Relaxed structures: BiSbTe3

In BiSbTe3, every Bi atom was replaced by Sc, Ga or In. Each began in the structure of BiSbTe3, and the atoms and the lattice relaxed within its symmetry.

BiSbTe3 (C2/m), unstable to distortion according to a learned potential, relaxed in PBE+D3(BJ):
{"group": "C2/m", "cell": {"a": 15.318, "b": 4.272, "c": 9.744, "beta": 94.27}, "sites": [["Bi", "4i", 0.2258, 0, 0.1998], ["Sb", "4i", 0.0232, 0, 0.7878], ["Te", "4i", 0.0706, 0.5, 0.3699], ["Te", "4i", 0.1317, 0.5, 0.9917], ["Te", "4i", 0.1714, 0, 0.6226]]}

InSbTe3 (C2/m), relaxed in PBE+D3(BJ):
{"group": "C2/m", "cell": {"a": 15.684, "b": 4.311, "c": 9.044, "beta": 91.16}, "sites": [["In", "4i", 0.2316, 0, 0.194], ["Sb", "4i", 0.0427, 0, 0.8084], ["Te", "4i", 0.0501, 0.5, 0.3736], ["Te", "4i", 0.125, 0.5, 0.0228], ["Te", "4i", 0.1833, 0, 0.6188]]}

InSbTe3 (C2/m), held on the lattice of BiSbTe3, relaxed in PBE+D3(BJ):
{"group": "C2/m", "cell": {"a": 15.324, "b": 4.273, "c": 9.74, "beta": 94.29}, "sites": [["In", "4i", 0.2355, 0, 0.1751], ["Sb", "4i", 0.0392, 0, 0.7976], ["Te", "4i", 0.0528, 0.5, 0.3852], ["Te", "4i", 0.1218, 0.5, 0.0168], ["Te", "4i", 0.1868, 0, 0.6352]]}
